Relaxed structures: Sc2TaNbO8

One point defect at a time was put into Sc2TaNbO8: O vacancy (site 4 of 4); Nb interstitial. The perfect cell has 24 atoms. Its lattice was held, and the atoms relaxed.

A neutral O vacancy (site 4 of 4) in Sc2TaNbO8 (P2), 24-atom cell, relaxed in r2SCAN (VASP):
23
Lattice="-4.5136 0 -5.2839 5.1227 0 -4.9261 4.8182 -5.6993 0.1789" pbc="T T T"
O 4.234 -5.059 -9.278
O 1.619 -0.664 -8.411
Nb 2.867 -1.787 -7.569
Sc 5.26 -4.667 -7.475
O -0.757 -0.641 -6.898
O 4.095 -0.633 -6.725
O 3.869 -3.458 -6.557
O 1.752 -2.2 -6.005
O 1.526 -5.073 -5.856
O 6.294 -5.033 -5.673
Sc 0.296 -1.02 -5.123
Ta 2.724 -3.897 -5.012
Sc 5.116 -1.022 -4.933
Ta 7.529 -3.861 -4.833
O -1.112 -2.246 -4.207
O 3.722 -2.295 -4.007
O 1.598 -3.506 -3.461
O 6.389 -3.455 -3.27
O 1.309 -0.674 -3.318
Nb 2.556 -1.809 -2.473
Sc 4.949 -4.648 -2.392
O 3.57 -3.44 -1.454
O 1.417 -2.251 -0.918

A neutral O vacancy (site 4 of 4) in Sc2TaNbO8 (P2), 24-atom cell, relaxed in PBEsol (VASP):
23
Lattice="-4.5003 0 -5.259 5.1088 0 -4.9039 4.8046 -5.6727 0.1776" pbc="T T T"
O 4.222 -5.046 -9.229
O 1.595 -0.671 -8.36
Nb 2.903 -1.762 -7.574
Sc 5.236 -4.65 -7.443
O -0.762 -0.626 -6.847
O 4.092 -0.616 -6.667
O 3.873 -3.421 -6.549
O 1.781 -2.189 -5.954
O 1.506 -5.053 -5.841
O 6.262 -5.023 -5.65
Sc 0.308 -1.018 -5.107
Ta 2.666 -3.824 -5.029
Sc 5.099 -1.029 -4.903
Ta 7.498 -3.856 -4.814
O -1.089 -2.244 -4.204
O 3.721 -2.291 -3.972
O 1.588 -3.495 -3.439
O 1.296 -0.68 -3.302
O 6.38 -3.441 -3.246
Nb 2.556 -1.804 -2.453
Sc 4.928 -4.633 -2.385
O 3.56 -3.427 -1.451
O 1.415 -2.245 -0.9

A neutral Nb interstitial in Sc2TaNbO8 (P2), 24-atom cell, spin-polarized, relaxed in r2SCAN (VASP):
25
Lattice="-4.5136 0 -5.2839 5.1227 0 -4.9261 4.8182 -5.6993 0.1789" pbc="T T T"
O 4.222 -5.047 -9.241
O 1.683 -0.582 -8.481
Nb 2.701 -1.855 -7.584
Sc 5.275 -4.846 -7.479
O -0.769 -0.582 -6.834
O 3.884 -3.472 -6.571
O 4.021 -0.612 -6.61
O 1.672 -2.284 -5.957
O 1.513 -5.044 -5.897
O 6.329 -5.047 -5.716
Sc 0.314 -0.931 -5.114
Ta 2.714 -3.863 -5.016
Sc 5.113 -0.931 -4.917
Ta 7.532 -3.89 -4.837
O -1.115 -2.285 -4.288
O 3.914 -5.044 -4.134
O 3.755 -2.284 -4.074
O 1.543 -3.472 -3.46
O 1.406 -0.612 -3.421
O 6.36 -3.475 -3.273
Nb 0.152 -2.139 -2.552
Sc 4.97 -4.688 -2.374
Nb 2.727 -1.855 -2.447
O 3.581 -3.475 -1.474
O 1.419 -2.285 -0.817

A neutral Nb interstitial in Sc2TaNbO8 (P2), 24-atom cell, spin-polarized, relaxed in PBEsol (VASP):
25
Lattice="-4.5003 0 -5.259 5.1088 0 -4.9039 4.8046 -5.6727 0.1776" pbc="T T T"
O 4.207 -5.018 -9.205
O 1.668 -0.605 -8.436
Nb 2.683 -1.867 -7.533
Sc 5.261 -4.816 -7.445
O -0.755 -0.605 -6.809
O 3.979 -0.586 -6.605
O 3.886 -3.451 -6.534
O 1.492 -5.035 -5.867
O 1.672 -2.273 -5.925
O 6.315 -5.018 -5.685
Sc 0.332 -0.927 -5.081
Ta 2.707 -3.873 -4.993
Sc 5.081 -0.927 -4.904
Ta 7.511 -3.849 -4.815
O -1.11 -2.25 -4.244
O 3.921 -5.035 -4.118
O 3.741 -2.273 -4.06
O 1.527 -3.451 -3.452
O 1.434 -0.586 -3.381
O 6.332 -3.446 -3.256
Nb 0.152 -2.105 -2.541
Nb 2.73 -1.867 -2.452
Sc 4.957 -4.713 -2.363
O 3.581 -3.446 -1.471
O 1.414 -2.25 -0.838
